Relaxed structures: Ba2Ru2N3F3

A uniaxial stress strained Ba2Ru2N3F3 along [100]. Positive strain is tensile. Indices refer to the conventional cell of the ordered crystal (Fmm2). The atoms and the rest of the lattice relaxed, so that the only stress is the imposed one.

Ba2Ru2N3F3 (Fmm2), -1.6% uniaxial strain along [100], relaxed in PBE (VASP):
{"group": "Fmm2", "cell": {"a": 7.632, "b": 14.101, "c": 7.255}, "sites": [["Ba", "8c", 0, 0.17, 0.5122], ["F", "4a", 0, 0, 0.7936], ["F", "8b", 0.25, 0.25, 0.2764], ["N", "4a", 0, 0, 0.187], ["N", "8d", 0.2004, 0, 0.4884], ["Ru", "8d", 0.2238, 0, 0.2328]]}

Ba2Ru2N3F3 (Fmm2), -0.8% uniaxial strain along [100], relaxed in PBE (VASP):
{"group": "Fmm2", "cell": {"a": 7.694, "b": 13.998, "c": 7.257}, "sites": [["Ba", "8c", 0, 0.1702, 0.515], ["F", "4a", 0, 0, 0.7866], ["F", "8b", 0.25, 0.25, 0.2815], ["N", "4a", 0, 0, 0.1867], ["N", "8d", 0.2036, 0, 0.4861], ["Ru", "8d", 0.2225, 0, 0.2307]]}

Ba2Ru2N3F3 (Fmm2), +0.8% uniaxial strain along [100], relaxed in PBE (VASP):
{"group": "Fmm2", "cell": {"a": 7.818, "b": 13.804, "c": 7.257}, "sites": [["Ba", "8c", 0, 0.1704, 0.5196], ["F", "4a", 0, 0, 0.7729], ["F", "8b", 0.25, 0.25, 0.2918], ["N", "4a", 0, 0, 0.1867], ["N", "8d", 0.21, 0, 0.4819], ["Ru", "8d", 0.2197, 0, 0.2268]]}

Ba2Ru2N3F3 (Fmm2), +1.6% uniaxial strain along [100], relaxed in PBE (VASP) (doubtful):
{"group": "Fmm2", "cell": {"a": 7.88, "b": 13.716, "c": 7.256}, "sites": [["Ba", "8c", 0, 0.1705, 0.5212], ["F", "4a", 0, 0, 0.7662], ["F", "8b", 0.25, 0.25, 0.2966], ["N", "4a", 0, 0, 0.1873], ["N", "8d", 0.2133, 0, 0.4802], ["Ru", "8d", 0.2183, 0, 0.2253]]}

Ba2Ru2N3F3 (Fmm2), +1.6% uniaxial strain along [100], other dimensions held, relaxed in PBE (VASP):
{"group": "Fmm2", "cell": {"a": 7.88, "b": 13.902, "c": 7.257}, "sites": [["Ba", "8c", 0, 0.169, 0.5196], ["F", "4a", 0, 0, 0.7659], ["F", "8b", 0.25, 0.25, 0.298], ["N", "4a", 0, 0, 0.1877], ["N", "8d", 0.2135, 0, 0.4802], ["Ru", "8d", 0.2184, 0, 0.2254]]}
